Relaxed structures from a DFT study of B on Mg's site in MgO (Fm-3m); B relaxed off the site

They can include metastable forms, forms that only their symmetry keeps from distorting, and reference structures, such as a clean host or a free molecule. Many lattices were held, and may come from another functional.

A supercell with the defect (1 B, 31 Mg and 32 O atoms, charge -1), relaxed in r2SCAN:
64
Lattice="0 8.3859 0 -8.3859 0 0 0 0 8.3859" pbc="T T T"
B -7.758 0 0
O -6.378 0 0
Mg -4.2 0 0
O -2.274 0 0
Mg -2.029 2.025 0
O -4.241 2.091 0
Mg -6.314 2.198 0
O -8.36 2.282 0
O -6.244 4.193 0
Mg -4.167 4.193 0
O -2.128 4.193 0
Mg -0.027 4.193 0
O -8.36 6.104 0
Mg -6.314 6.188 0
O -4.24 6.295 0
Mg -2.029 6.36 0
Mg -2.029 0 2.025
O -4.24 0 2.091
Mg -8.382 2.06 2.059
O -6.283 2.091 2.091
Mg -4.185 2.087 2.086
O -2.094 2.089 2.089
O -8.38 4.193 2.125
Mg -6.298 4.193 2.108
O -4.191 4.193 2.101
Mg -2.08 4.193 2.084
Mg -8.383 6.326 2.06
O -6.283 6.295 2.091
Mg -4.185 6.299 2.087
O -2.094 6.297 2.089
Mg -6.314 0 2.198
O -8.359 0 2.282
O -6.244 0 4.193
Mg -4.167 0 4.193
O -2.128 0 4.193
Mg -0.027 0 4.193
O -8.38 2.125 4.193
Mg -6.298 2.108 4.193
O -4.191 2.101 4.193
Mg -2.08 2.085 4.193
O -6.271 4.193 4.193
Mg -4.179 4.193 4.193
O -2.107 4.193 4.193
Mg -0.008 4.193 4.193
O -8.38 6.261 4.193
Mg -6.298 6.278 4.193
O -4.191 6.285 4.193
Mg -2.08 6.302 4.193
O -8.36 0 6.103
Mg -6.314 0 6.188
O -4.24 0 6.295
Mg -8.383 2.06 6.326
O -6.283 2.091 6.295
Mg -4.185 2.087 6.299
O -2.094 2.089 6.297
O -8.38 4.193 6.261
Mg -6.298 4.193 6.278
O -4.191 4.193 6.285
Mg -2.081 4.193 6.301
Mg -8.382 6.327 6.327
O -6.283 6.295 6.295
Mg -4.185 6.3 6.299
O -2.094 6.297 6.297
Mg -2.029 0 6.361

A supercell with the defect (1 B, 107 Mg and 108 O atoms, charge -1), relaxed in r2SCAN:
216
Lattice="0 12.5789 0 -12.5789 0 0 0 0 12.5789" pbc="T T T"
B -11.907 0 0
O -10.541 0 0
Mg -8.349 0 0
O -6.306 0 0
Mg -4.221 0 0
O -2.27 0 0
Mg -2.021 2.028 0
O -8.415 2.085 0
Mg -6.288 2.104 0
O -4.219 2.113 0
Mg -10.518 2.216 0
O -12.552 2.323 0
O -10.451 4.242 0
Mg -8.378 4.206 0
O -6.298 4.193 0
Mg -4.184 4.18 0
O -2.115 4.217 0
Mg -0.016 4.263 0
Mg -10.466 6.289 0
O -8.369 6.29 0
Mg -6.283 6.29 0
O -4.208 6.289 0
Mg -2.118 6.289 0
O 0.001 6.289 0
O -10.452 8.337 0
Mg -0.016 8.316 0
Mg -8.378 8.373 0
O -6.298 8.386 0
Mg -4.184 8.399 0
O -2.115 8.362 0
O -12.551 10.256 0
Mg -10.518 10.363 0
O -8.415 10.493 0
Mg -6.288 10.475 0
O -4.218 10.466 0
Mg -2.021 10.551 0
Mg -2.021 0 2.028
O -8.415 0 2.085
Mg -6.288 0 2.104
O -4.219 0 2.113
Mg -12.575 2.053 2.053
O -10.477 2.094 2.094
Mg -8.396 2.098 2.098
O -6.304 2.095 2.095
Mg -4.179 2.082 2.082
O -2.085 2.095 2.095
O -12.574 4.221 2.12
Mg -10.492 4.205 2.108
O -8.385 4.193 2.098
Mg -6.285 4.19 2.097
O -4.197 4.191 2.099
Mg -2.088 4.184 2.087
O -10.474 6.29 2.106
Mg -8.382 6.29 2.099
O -6.289 6.289 2.099
Mg -4.19 6.289 2.096
O -2.103 6.289 2.101
Mg -0.005 6.289 2.116
O -12.574 8.358 2.12
Mg -10.492 8.374 2.108
O -8.385 8.386 2.098
Mg -6.285 8.389 2.097
O -4.197 8.388 2.099
Mg -2.088 8.395 2.087
Mg -12.576 10.525 2.053
O -10.477 10.485 2.094
Mg -8.396 10.481 2.098
O -6.303 10.484 2.095
Mg -4.179 10.497 2.082
O -2.085 10.484 2.095
Mg -10.518 0 2.216
O -12.551 0 2.323
O -10.451 0 4.242
Mg -8.378 0 4.206
O -6.298 0 4.193
Mg -4.184 0 4.18
O -2.115 0 4.217
O -12.574 2.12 4.221
Mg -10.492 2.108 4.206
O -8.385 2.098 4.193
Mg -6.285 2.097 4.19
O -4.197 2.099 4.191
Mg -2.088 2.087 4.184
O -10.474 4.198 4.198
Mg -8.383 4.193 4.193
O -6.29 4.193 4.193
Mg -4.189 4.188 4.188
O -2.103 4.194 4.194
Mg -0.006 4.191 4.191
Mg -10.482 6.29 4.198
O -8.381 6.29 4.195
Mg -6.285 6.29 4.192
O -4.197 6.289 4.194
Mg -2.1 6.289 4.191
O 0 6.289 4.206
O -10.474 8.381 4.198
Mg -8.383 8.386 4.193
O -6.29 8.386 4.193
Mg -4.189 8.391 4.188
O -2.103 8.385 4.194
Mg -0.006 8.387 4.191
O -12.574 10.458 4.221
Mg -10.492 10.472 4.206
O -8.385 10.481 4.193
Mg -6.285 10.482 4.19
O -4.197 10.48 4.191
Mg -2.088 10.492 4.184
Mg -0.016 0 4.263
Mg -10.466 0 6.289
O -8.369 0 6.289
Mg -6.283 0 6.289
O -4.208 0 6.289
Mg -2.118 0 6.289
O 0.001 0 6.289
O -10.474 2.106 6.29
Mg -8.382 2.1 6.29
O -6.289 2.099 6.289
Mg -4.19 2.096 6.289
O -2.103 2.101 6.289
Mg -0.005 2.116 6.29
Mg -10.482 4.198 6.29
O -8.38 4.195 6.29
Mg -6.285 4.193 6.289
O -4.197 4.194 6.289
Mg -2.1 4.191 6.289
O 0 4.206 6.289
O -10.475 6.289 6.289
Mg -8.381 6.29 6.289
O -6.288 6.29 6.289
Mg -4.192 6.289 6.289
O -2.104 6.289 6.289
Mg -0.005 6.289 6.289
Mg -10.482 8.381 6.289
O -8.381 8.384 6.289
Mg -6.285 8.387 6.289
O -4.197 8.385 6.289
Mg -2.1 8.388 6.289
O 0 8.373 6.289
O -10.474 10.473 6.289
Mg -8.382 10.479 6.289
O -6.289 10.48 6.289
Mg -4.19 10.483 6.289
O -2.103 10.478 6.289
Mg -0.005 10.463 6.289
O -10.451 0 8.337
Mg -0.016 0 8.316
Mg -8.378 0 8.373
O -6.298 0 8.386
Mg -4.184 0 8.398
O -2.115 0 8.362
O -12.574 2.12 8.358
Mg -10.492 2.107 8.373
O -8.385 2.098 8.386
Mg -6.285 2.097 8.389
O -4.197 2.099 8.388
Mg -2.088 2.087 8.395
O -10.474 4.198 8.381
Mg -8.383 4.193 8.386
O -6.29 4.193 8.386
Mg -4.189 4.188 8.39
O -2.103 4.194 8.385
Mg -0.006 4.191 8.387
Mg -10.482 6.289 8.381
O -8.381 6.289 8.384
Mg -6.285 6.29 8.386
O -4.197 6.289 8.385
Mg -2.1 6.289 8.388
O 0 6.289 8.373
O -10.474 8.381 8.381
Mg -8.383 8.386 8.386
O -6.29 8.386 8.386
Mg -4.189 8.391 8.391
O -2.103 8.385 8.385
Mg -0.006 8.387 8.388
O -12.574 10.458 8.358
Mg -10.492 10.471 8.373
O -8.385 10.481 8.386
Mg -6.285 10.482 8.389
O -4.197 10.48 8.388
Mg -2.088 10.492 8.395
O -12.551 0 10.256
Mg -10.518 0 10.363
O -8.415 0 10.494
Mg -6.289 0 10.475
O -4.219 0 10.466
Mg -12.576 2.053 10.526
O -10.477 2.094 10.485
Mg -8.396 2.098 10.481
O -6.304 2.095 10.484
Mg -4.179 2.082 10.496
O -2.085 2.095 10.484
O -12.574 4.221 10.458
Mg -10.492 4.205 10.471
O -8.385 4.193 10.481
Mg -6.285 4.19 10.482
O -4.197 4.191 10.479
Mg -2.088 4.184 10.492
O -10.474 6.289 10.473
Mg -8.382 6.289 10.479
O -6.289 6.289 10.48
Mg -4.19 6.29 10.483
O -2.103 6.289 10.478
Mg -0.005 6.289 10.463
O -12.574 8.358 10.458
Mg -10.492 8.373 10.471
O -8.385 8.386 10.481
Mg -6.285 8.389 10.482
O -4.197 8.388 10.48
Mg -2.088 8.395 10.492
Mg -12.576 10.526 10.526
O -10.477 10.485 10.485
Mg -8.396 10.481 10.481
O -6.304 10.484 10.484
Mg -4.179 10.497 10.496
O -2.085 10.484 10.484
Mg -2.021 0 10.551

A supercell with the defect (1 B, 31 Mg and 32 O atoms, charge -1), relaxed in HSE06 with r2SCAN's correction to the forces for the k-mesh:
64
Lattice="0 8.3936 0 -8.3936 0 0 0 0 8.3936" pbc="T T T"
B -7.768 0 0
O -6.399 0 0
Mg -4.199 0 0
O -2.275 0 0
Mg -2.028 2.027 0
O -4.247 2.091 0
Mg -6.319 2.204 0
O -8.366 2.285 0
O -6.247 4.197 0
Mg -4.17 4.197 0
O -2.133 4.197 0
Mg -0.029 4.197 0
O -8.366 6.109 0
Mg -6.319 6.19 0
O -4.247 6.303 0
Mg -2.028 6.367 0
Mg -2.028 0 2.027
O -4.247 0 2.091
Mg -8.389 2.061 2.061
O -6.289 2.093 2.093
Mg -4.189 2.089 2.089
O -2.096 2.091 2.091
O -8.388 4.197 2.128
Mg -6.304 4.197 2.11
O -4.194 4.197 2.103
Mg -2.082 4.197 2.087
Mg -8.389 6.333 2.061
O -6.289 6.301 2.093
Mg -4.189 6.305 2.089
O -2.096 6.303 2.091
Mg -6.319 0 2.204
O -8.366 0 2.285
O -6.247 0 4.197
Mg -4.17 0 4.197
O -2.133 0 4.197
Mg -0.029 0 4.197
O -8.387 2.128 4.197
Mg -6.304 2.11 4.197
O -4.194 2.103 4.197
Mg -2.082 2.087 4.197
O -6.276 4.197 4.197
Mg -4.182 4.197 4.197
O -2.109 4.197 4.197
Mg -0.008 4.197 4.197
O -8.388 6.266 4.197
Mg -6.304 6.284 4.197
O -4.194 6.291 4.197
Mg -2.082 6.307 4.197
O -8.366 0 6.109
Mg -6.319 0 6.189
O -4.247 0 6.303
Mg -8.389 2.061 6.333
O -6.289 2.093 6.301
Mg -4.189 2.089 6.305
O -2.096 2.091 6.303
O -8.387 4.197 6.265
Mg -6.304 4.197 6.283
O -4.194 4.197 6.291
Mg -2.082 4.197 6.307
Mg -8.389 6.333 6.333
O -6.289 6.301 6.301
Mg -4.189 6.305 6.305
O -2.096 6.303 6.303
Mg -2.028 0 6.367

A supercell with the defect (1 B, 31 Mg and 32 O atoms, charge -1), relaxed in PBEsol with r2SCAN's correction to the forces for the k-mesh:
64
Lattice="0 8.4158 0 -8.4158 0 0 0 0 8.4158" pbc="T T T"
B -7.831 -0.001 0.001
Mg -4.218 0 0
O -2.285 0 0
Mg -2.036 2.032 0
O -4.257 2.098 0
Mg -6.335 2.2 0
O -8.387 2.281 0.001
O -6.266 4.208 0
Mg -4.182 4.208 0
O -2.134 4.208 0
Mg -0.024 4.209 0
O -8.386 6.138 0
Mg -6.334 6.216 0
O -4.256 6.318 0
Mg -2.037 6.384 0
O -6.432 8.414 0.002
Mg -2.037 0 2.032
O -4.256 0 2.098
Mg -8.41 2.067 2.066
O -6.304 2.099 2.099
Mg -4.199 2.095 2.095
O -2.1 2.097 2.097
O -8.408 4.208 2.131
Mg -6.319 4.208 2.114
O -4.204 4.208 2.108
Mg -2.087 4.208 2.092
Mg -8.41 6.349 2.067
O -6.304 6.317 2.099
Mg -4.199 6.321 2.095
O -2.1 6.319 2.097
Mg -6.334 0 2.2
O -8.386 0 2.278
O -6.266 0 4.208
Mg -4.182 0 4.208
O -2.134 0 4.208
Mg -0.024 0 4.207
O -8.408 2.131 4.208
Mg -6.319 2.114 4.208
O -4.204 2.108 4.208
Mg -2.087 2.092 4.208
O -6.292 4.208 4.208
Mg -4.192 4.208 4.208
O -2.112 4.208 4.208
Mg -0.006 4.208 4.208
O -8.408 6.285 4.208
Mg -6.319 6.302 4.208
O -4.204 6.308 4.208
Mg -2.087 6.324 4.208
O -8.387 0 6.135
Mg -6.335 0 6.216
O -4.257 0 6.318
Mg -8.41 2.066 6.35
O -6.304 2.099 6.317
Mg -4.199 2.095 6.321
O -2.101 2.097 6.319
O -8.408 4.208 6.284
Mg -6.319 4.208 6.302
O -4.204 4.208 6.308
Mg -2.087 4.208 6.324
Mg -8.41 6.349 6.349
O -6.304 6.317 6.317
Mg -4.199 6.321 6.321
O -2.101 6.319 6.319
Mg -2.036 0 6.384
